Relaxed structures: GaPO2S2

In GaPO2S2, every Ga atom was replaced by Al or In. Each began in the structure of GaPO2S2, and the atoms and the lattice relaxed within its symmetry.

GaPO2S2 (P1), relaxed in WC (SIESTA):
6
Lattice="5.0925 -0.0515 -0.0631 -2.1028 4.7652 -0.0261 -2.191 -1.374 4.6013" pbc="T T T"
Ga 5.086 -0.04 -0.062
S 2.319 2.655 0.526
S -0.326 1.186 1.953
O 1.845 -0.454 3.266
P 0.373 0.025 3.493
O -2.59 3.511 3.791

AlPO2S2 (P1), relaxed in PBEsol (Quantum ESPRESSO):
6
Lattice="5.1621 -0.165 -0.1931 -2.238 4.8985 -0.0244 -2.3087 -1.3996 4.688" pbc="T T T"
S 2.455 2.69 0.41
S -0.211 1.121 1.91
O 1.649 -0.683 3.414
P 0.261 -0.019 3.521
O -0.762 -1.142 3.822
Al 0.6 3.354 4.375

AlPO2S2 (P1), relaxed in r2SCAN (VASP):
6
Lattice="5.146 -0.1551 -0.1901 -2.2202 4.9366 -0.0185 -2.3003 -1.4092 4.7273" pbc="T T T"
S 2.451 2.732 0.372
S -0.199 1.087 1.927
O 1.642 -0.679 3.479
P 0.263 -0.012 3.554
O -0.762 -1.117 3.872
Al 0.614 3.394 4.424

AlPO2S2 (P1), relaxed in WC (SIESTA):
6
Lattice="5.1287 -0.1502 -0.1554 -2.2118 4.837 -0.0573 -2.2653 -1.4067 4.6249" pbc="T T T"
S 2.389 2.654 0.471
S -0.277 1.144 1.904
O 1.728 -0.624 3.313
P 0.292 -0.025 3.479
O -2.878 3.599 3.722
Al 0.638 3.292 4.316

InPO2S2 (P1), relaxed in PBEsol (Quantum ESPRESSO):
6
Lattice="5.3637 -0.1294 -0.1525 -2.287 5.026 -0.03 -2.3671 -1.4446 4.8351" pbc="T T T"
In 3.048 4.881 -0.164
S 2.488 2.611 0.482
S -0.314 1.238 2.126
O 1.763 -0.484 3.382
P 0.323 -0.004 3.624
O -2.868 3.794 3.835

InPO2S2 (P1), relaxed in r2SCAN (VASP):
6
Lattice="5.3598 -0.1278 -0.1601 -2.2833 5.0751 -0.0518 -2.372 -1.4833 4.8892" pbc="T T T"
In 3.052 4.923 -0.204
S 2.484 2.654 0.439
S -0.294 1.199 2.145
O 1.749 -0.509 3.452
P 0.315 -0.02 3.658
O -2.882 3.846 3.853

InPO2S2 (P1), relaxed in WC (SIESTA):
6
Lattice="5.3333 -0.1038 -0.0888 -2.2527 4.9212 -0.0678 -2.3062 -1.4401 4.7273" pbc="T T T"
In 3.047 4.813 -0.156
S 2.462 2.547 0.576
S -0.384 1.256 2.121
O 1.845 -0.421 3.253
P 0.371 -0.006 3.562
O -2.718 3.604 3.719

InPO2S2 (P1), held on the lattice of GaPO2S2, relaxed in HSE06 (VASP):
6
Lattice="5.1581 -0.1161 -0.1579 -2.1877 4.9278 0.0191 -2.2855 -1.3791 4.7521" pbc="T T T"
In 2.964 4.779 -0.109
S 2.316 2.551 0.491
S -0.406 1.22 2.097
O 1.767 -0.343 3.313
P 0.317 0.046 3.561
O -2.675 3.694 3.837

InPO2S2 (P1), held on the lattice of GaPO2S2, relaxed in PBEsol (Quantum ESPRESSO):
6
Lattice="5.1045 -0.0954 -0.1249 -2.1473 4.8502 0 -2.2388 -1.3736 4.6802" pbc="T T T"
In 2.946 4.728 -0.093
S 2.279 2.509 0.551
S -0.452 1.242 2.087
O 1.81 -0.306 3.215
P 0.342 0.041 3.513
O -2.562 3.564 3.764

InPO2S2 (P1), held on the lattice of GaPO2S2, relaxed in r2SCAN (VASP):
6
Lattice="5.1042 -0.0961 -0.1325 -2.1472 4.892 -0.0081 -2.2448 -1.396 4.7242" pbc="T T T"
In 2.95 4.761 -0.117
S 2.269 2.544 0.513
S -0.434 1.211 2.101
O 1.798 -0.315 3.278
P 0.335 0.035 3.543
O -2.574 3.614 3.791

InPO2S2 (P1), held on the lattice of GaPO2S2, relaxed in WC (SIESTA):
6
Lattice="5.0922 -0.0515 -0.0633 -2.1027 4.7654 -0.026 -2.191 -1.374 4.6021" pbc="T T T"
In 2.978 4.692 -0.068
S 2.264 2.478 0.627
S -0.481 1.259 2.087
O 1.879 -0.254 3.135
P 0.388 0.047 3.476
O -2.424 3.427 3.684
